Relaxed structures: HfTi2SnS8

In HfTi2SnS8, one S atom in 24 (site 6 of 8) was replaced by P or As. All runs used one cell of 36 atoms, in which the atoms and the lattice relaxed.

HfTi2SnS8 (P3m1), relaxed in r2SCAN+D3(BJ):
{"group": "P3m1", "cell": {"a": 3.536, "c": 23.482}, "sites": [["Hf", "1b", "1/3", "2/3", 0.0588], ["S", "1a", 0, 0, 0.2507], ["S", "1a", 0, 0, 0.5095], ["S", "1a", 0, 0, 0.752], ["S", "1a", 0, 0, 0.9958], ["S", "1b", "1/3", "2/3", 0.3787], ["S", "1b", "1/3", "2/3", 0.867], ["S", "1c", "2/3", "1/3", 0.1216], ["S", "1c", "2/3", "1/3", 0.6245], ["Sn", "1c", "2/3", "1/3", 0.3147], ["Ti", "1b", "1/3", "2/3", 0.5671], ["Ti", "1c", "2/3", "1/3", 0.8096]]}

HfTi2SnS8 (P3m1), relaxed in HSE06+D3(BJ):
{"group": "P3m1", "cell": {"a": 3.493, "c": 22.736}, "sites": [["Hf", "1b", "1/3", "2/3", 0.059], ["S", "1a", 0, 0, 0.2486], ["S", "1a", 0, 0, 0.5075], ["S", "1a", 0, 0, 0.7503], ["S", "1a", 0, 0, 0.9934], ["S", "1b", "1/3", "2/3", 0.3804], ["S", "1b", "1/3", "2/3", 0.8689], ["S", "1c", "2/3", "1/3", 0.1244], ["S", "1c", "2/3", "1/3", 0.6262], ["Sn", "1c", "2/3", "1/3", 0.3145], ["Ti", "1b", "1/3", "2/3", 0.567], ["Ti", "1c", "2/3", "1/3", 0.8098]]}

P substituting for S (site 6 of 8) in HfTi2SnS8 (P3m1), 1 in 24, relaxed in r2SCAN+D3(BJ):
{"group": "P31m", "cell": {"a": 6.134, "c": 23.184}, "sites": [["Hf", "3c", 0, 0.6667, 0.9416], ["P", "1a", 0, 0, 0.3724], ["S", "1a", 0, 0, 0.8782], ["S", "2b", "1/3", "2/3", 0.3742], ["S", "2b", "1/3", "2/3", 0.8782], ["S", "3c", 0, 0.3296, 0.2516], ["S", "3c", 0, 0.3308, 0.4901], ["S", "3c", 0, 0.3333, 0.7478], ["S", "3c", 0, 0.3334, 0.0053], ["S", "3c", 0, 0.664, 0.1355], ["S", "3c", 0, 0.6665, 0.6182], ["Sn", "1a", 0, 0, 0.6828], ["Sn", "2b", "1/3", "2/3", 0.6829], ["Ti", "1a", 0, 0, 0.1898], ["Ti", "2b", "1/3", "2/3", 0.195], ["Ti", "3c", 0, 0.6689, 0.432]]}

P substituting for S (site 6 of 8) in HfTi2SnS8 (P3m1), 1 in 24, relaxed in rVV10:
{"group": "P31m", "cell": {"a": 6.219, "c": 23.171}, "sites": [["Hf", "3c", 0, "2/3", 0.9414], ["P", "1a", 0, 0, 0.372], ["S", "1a", 0, 0, 0.8773], ["S", "2b", "1/3", "2/3", 0.3742], ["S", "2b", "1/3", "2/3", 0.8773], ["S", "3c", 0, 0.3282, 0.2515], ["S", "3c", 0, 0.331, 0.4912], ["S", "3c", 0, 0.3333, 0.7497], ["S", "3c", 0, 0.3334, 0.0058], ["S", "3c", 0, 0.6629, 0.1344], ["S", "3c", 0, 0.6665, 0.6169], ["Sn", "1a", 0, 0, 0.6831], ["Sn", "2b", "1/3", "2/3", 0.6832], ["Ti", "1a", 0, 0, 0.186], ["Ti", "2b", "1/3", "2/3", 0.196], ["Ti", "3c", 0, 0.6695, 0.4324]]}

P substituting for S (site 6 of 8) in HfTi2SnS8 (P3m1), 1 in 24, relaxed in HSE06+D3(BJ):
{"group": "P31m", "cell": {"a": 6.05, "c": 22.541}, "sites": [["Hf", "3c", 0, 0.6667, 0.9414], ["P", "1a", 0, 0, 0.3703], ["S", "1a", 0, 0, 0.8755], ["S", "2b", "1/3", "2/3", 0.3726], ["S", "2b", "1/3", "2/3", 0.8755], ["S", "3c", 0, 0.3307, 0.2524], ["S", "3c", 0, 0.3314, 0.4921], ["S", "3c", 0, 0.3332, 0.7504], ["S", "3c", 0, 0.3334, 0.0076], ["S", "3c", 0, 0.665, 0.1329], ["S", "3c", 0, 0.6664, 0.6174], ["Sn", "1a", 0, 0, 0.6837], ["Sn", "2b", "1/3", "2/3", 0.6838], ["Ti", "1a", 0, 0, 0.1906], ["Ti", "2b", "1/3", "2/3", 0.1932], ["Ti", "3c", 0, 0.6695, 0.4323]]}

As substituting for S (site 6 of 8) in HfTi2SnS8 (P3m1), 1 in 24, relaxed in r2SCAN+D3(BJ):
{"group": "P31m", "cell": {"a": 6.142, "c": 23.189}, "sites": [["As", "1a", 0, 0, 0.367], ["Hf", "3c", 0, 0.6667, 0.9419], ["S", "1a", 0, 0, 0.8785], ["S", "2b", "1/3", "2/3", 0.3742], ["S", "2b", "1/3", "2/3", 0.8785], ["S", "3c", 0, 0.3275, 0.4899], ["S", "3c", 0, 0.328, 0.2514], ["S", "3c", 0, 0.3332, 0.7481], ["S", "3c", 0, 0.3334, 0.0055], ["S", "3c", 0, 0.6629, 0.1355], ["S", "3c", 0, 0.6665, 0.6186], ["Sn", "1a", 0, 0, 0.6832], ["Sn", "2b", "1/3", "2/3", 0.6833], ["Ti", "1a", 0, 0, 0.1882], ["Ti", "2b", "1/3", "2/3", 0.1954], ["Ti", "3c", 0, 0.6619, 0.4327]]}

As substituting for S (site 6 of 8) in HfTi2SnS8 (P3m1), 1 in 24, relaxed in rVV10:
{"group": "P31m", "cell": {"a": 6.226, "c": 23.177}, "sites": [["As", "1a", 0, 0, 0.6344], ["Hf", "3c", 0, 0.3333, 0.0583], ["S", "1a", 0, 0, 0.1223], ["S", "2b", "1/3", "2/3", 0.1223], ["S", "2b", "1/3", "2/3", 0.6262], ["S", "3c", 0, 0.3336, 0.3824], ["S", "3c", 0, 0.3375, 0.8657], ["S", "3c", 0, 0.6666, 0.994], ["S", "3c", 0, 0.6668, 0.2498], ["S", "3c", 0, 0.6727, 0.7486], ["S", "3c", 0, 0.6732, 0.5093], ["Sn", "1a", 0, 0, 0.3163], ["Sn", "2b", "1/3", "2/3", 0.3162], ["Ti", "1a", 0, 0, 0.814], ["Ti", "2b", "1/3", "2/3", 0.8046], ["Ti", "3c", 0, 0.3401, 0.5667]]}

As substituting for S (site 6 of 8) in HfTi2SnS8 (P3m1), 1 in 24, relaxed in HSE06+D3(BJ):
{"group": "P31m", "cell": {"a": 6.056, "c": 22.582}, "sites": [["As", "1a", 0, 0, 0.365], ["Hf", "3c", 0, 0.6667, 0.9415], ["S", "1a", 0, 0, 0.8758], ["S", "2b", "1/3", "2/3", 0.373], ["S", "2b", "1/3", "2/3", 0.8758], ["S", "3c", 0, 0.3281, 0.4922], ["S", "3c", 0, 0.3296, 0.2519], ["S", "3c", 0, 0.3331, 0.7506], ["S", "3c", 0, 0.3333, 0.0075], ["S", "3c", 0, 0.6639, 0.1327], ["S", "3c", 0, 0.6663, 0.618], ["Sn", "1a", 0, 0, 0.6841], ["Sn", "2b", "1/3", "2/3", 0.6843], ["Ti", "1a", 0, 0, 0.1893], ["Ti", "2b", "1/3", "2/3", 0.1931], ["Ti", "3c", 0, 0.6636, 0.4335]]}
